Relaxed structures from a DFT study of C on As's site in As2Se3 (P21/c)

They can include metastable forms and reference structures, such as a clean host or a free molecule. Learned potentials proposed many of the starting structures, and made any amorphous part.

A periodic cell (As23CSe36, charge +1), relaxed in DD-RSH-CAM:
60
Lattice="0 9.9959 0 0.1042 0 12.0943 12.9675 0 0.0064" pbc="T T T"
As 8.125 6.747 0.161
As 3.774 6.764 0.152
As 12.451 6.791 0.152
Se 0.087 8.857 1.145
Se 4.449 8.8 1.185
Se 8.755 8.796 1.184
Se 1.748 2.016 1.545
Se 6.296 2.014 1.499
Se 10.591 2.094 1.451
Se 6.595 5.933 1.86
Se 2.231 5.987 1.853
Se 10.943 5.958 1.864
As 1.653 8.097 2.825
As 10.33 8.054 2.844
As 5.999 8.031 2.856
As 9.136 3.143 3.125
As 4.856 3.023 3.176
As 0.397 3.03 3.317
Se 4.265 0.939 4.213
Se 8.656 1.009 4.162
Se 12.708 0.95 4.35
Se 4.612 7.033 4.575
Se 8.96 7.035 4.566
Se 0.295 7.07 4.555
Se 6.414 3.808 4.832
Se 2.046 3.75 4.915
Se 10.612 3.871 4.889
As 10.937 1.708 5.814
As 7.04 1.77 5.867
As 2.781 1.734 5.95
As 1.684 8.22 6.2
As 6.016 8.195 6.192
As 10.365 8.181 6.193
Se 2.338 6.173 7.22
Se 6.65 6.151 7.228
Se 11.045 6.153 7.234
Se 8.429 2.905 7.493
Se 4.165 2.945 7.556
Se 12.613 2.52 7.731
Se 0.167 9.017 7.912
Se 4.509 9.022 7.897
Se 8.844 8.973 7.899
As 3.888 6.935 8.895
As 8.216 6.886 8.894
As 12.589 6.921 8.918
As 7.116 1.844 9.243
As 2.801 1.962 9.307
C 11.963 2.637 9.445
Se 10.824 3.991 9.988
Se 6.537 3.965 10.207
Se 2.23 4.059 10.366
Se 6.85 7.902 10.616
Se 11.16 7.916 10.611
Se 2.514 7.956 10.615
Se 12.743 1.488 10.682
Se 8.762 1.107 10.839
Se 4.349 1.159 10.952
As 9.341 3.152 11.846
As 5.043 3.203 11.947
As 0.639 3.344 12.051

A periodic cell (As23CSe36, charge -1), relaxed in DD-RSH-CAM:
60
Lattice="0 9.9959 0 0.1042 0 12.0943 12.9675 0 0.0064" pbc="T T T"
As 8.124 6.738 0.132
As 12.387 6.724 0.096
As 3.78 6.751 0.14
Se 0.068 8.803 1.086
Se 8.75 8.796 1.149
Se 4.47 8.793 1.154
Se 1.878 1.901 1.544
Se 6.227 1.976 1.502
Se 10.585 2.027 1.459
Se 6.602 5.917 1.834
Se 10.887 5.947 1.829
Se 2.25 5.997 1.851
As 6.019 8.021 2.825
As 1.626 8.111 2.793
As 10.318 8.055 2.818
As 0.473 2.921 3.243
As 4.819 2.987 3.197
As 9.181 3.006 3.185
Se 8.513 0.924 4.163
Se 12.838 0.847 4.291
Se 4.205 0.922 4.253
Se 8.951 7.045 4.547
Se 0.283 7.069 4.527
Se 4.622 7.039 4.55
Se 10.724 3.671 4.919
Se 2.02 3.763 4.888
Se 6.361 3.788 4.851
As 7.05 1.764 5.894
As 2.695 1.758 5.96
As 11.379 1.693 6.058
As 1.651 8.235 6.178
As 6.012 8.205 6.18
As 10.34 8.235 6.163
Se 2.312 6.175 7.195
Se 6.679 6.159 7.199
Se 11.002 6.171 7.169
Se 8.442 2.941 7.5
Se 4.099 2.942 7.556
Se 12.711 3.091 7.869
Se 4.495 9.019 7.881
Se 8.822 9.021 7.872
Se 0.147 9.056 7.88
As 3.875 6.917 8.86
As 8.246 6.913 8.862
As 12.526 6.938 8.864
As 7.118 1.909 9.24
As 2.702 1.998 9.305
C 11.991 2.756 9.507
Se 10.877 4.121 10.214
Se 6.497 3.99 10.265
Se 2.27 4.092 10.379
Se 2.513 7.928 10.595
Se 6.853 7.9 10.587
Se 11.141 7.953 10.582
Se 12.684 1.516 10.707
Se 8.744 1.149 10.825
Se 4.298 1.149 10.908
As 9.361 3.183 11.864
As 4.968 3.165 11.961
As 0.746 3.244 12.061

A periodic cell (As23CSe36, net moment 1 μB), relaxed in DD-RSH-CAM:
60
Lattice="0 9.9959 0 0.1042 0 12.0943 12.9675 0 0.0064" pbc="T T T"
As 8.116 6.734 0.132
As 3.773 6.754 0.13
As 12.418 6.764 0.11
Se 0.079 8.828 1.109
Se 4.451 8.787 1.166
Se 8.743 8.783 1.163
Se 1.778 1.94 1.532
Se 6.266 1.994 1.508
Se 10.606 2.021 1.48
Se 6.591 5.918 1.833
Se 10.919 5.942 1.829
Se 2.227 5.983 1.828
As 6 8.011 2.837
As 10.314 8.034 2.824
As 1.641 8.092 2.799
As 4.841 2.99 3.2
As 9.197 3.021 3.207
As 0.434 2.969 3.293
Se 4.235 0.912 4.237
Se 8.587 0.924 4.2
Se 12.821 0.908 4.397
Se 8.95 7.019 4.549
Se 0.285 7.067 4.531
Se 4.609 7.019 4.556
Se 2.051 3.769 4.888
Se 6.391 3.78 4.854
Se 10.695 3.766 4.947
As 7.056 1.748 5.896
As 2.743 1.756 5.952
As 11.254 1.736 6.07
As 1.668 8.232 6.171
As 6.008 8.189 6.174
As 10.323 8.215 6.168
Se 6.658 6.148 7.211
Se 2.315 6.182 7.203
Se 11.006 6.184 7.199
Se 8.443 2.92 7.51
Se 4.131 2.95 7.561
Se 12.695 2.973 7.747
Se 4.498 9.024 7.873
Se 8.8 9.011 7.872
Se 0.157 9.058 7.872
As 3.88 6.932 8.867
As 8.221 6.911 8.871
As 12.544 6.957 8.88
As 7.129 1.888 9.261
As 2.757 1.962 9.299
C 11.944 2.659 9.442
Se 10.861 4.049 10.106
Se 6.519 3.981 10.262
Se 2.215 4.041 10.371
Se 2.512 7.947 10.594
Se 6.84 7.907 10.598
Se 11.14 7.947 10.591
Se 12.682 1.447 10.665
Se 8.777 1.138 10.842
Se 4.324 1.154 10.933
As 9.392 3.167 11.879
As 0.629 3.245 12.027
As 5.002 3.18 11.971
